Crystal record: AgAs2 (Pnnm)

This crystal was built from CuAs2 (Pnnm) by replacing Cu by Ag.

Method
Structure relaxed by PBE in the program GPAW.

Computing times, on virtual CPUs of a shared server
Method | k-points | One run
PBE (GPAW) | 8×7×10 | 2.7 min on 4 CPUs
r2SCAN (VASP) | 8×7×10 | not given
One run is the wall time to compute the 6-atom cell from scratch, at fixed geometry with those k-points, plus any analysis of its bands, orbitals and charges, which differs between methods.

The cell's proportions changed by 61% as it relaxed. The density of states is a broadened average over interpolated bands, and can be 20% or more from the value at the Fermi level itself.

Structure
The crystal is orthorhombic, Pnnm (No. 58), with a = 3.861 Å, b = 7.905 Å, c = 4.527 Å. Its sites are Ag 2a (0, 0, 0); As 4g (0.236, 0.392, 0).

Stability
At 0 K, local-orbital LDA in the program SIESTA finds no imaginary vibration at the zone centre. In PBE it is unstable against its elements.

Properties
Formation energy (eV/atom): PBE gives 0.153
Volume per atom (Å³): PBE gives 23.03
Density of states at E_F (states/eV per atom): PBE gives 0.26

It has no band gap in PBE, and the states at the Fermi level are mainly As p. Local-orbital LDA in the program SIESTA disagrees on the volume per atom, giving 20.68 Å³. The machine-learned potential MACE-MPA-0 has no result, as it relaxes the parent to another structure.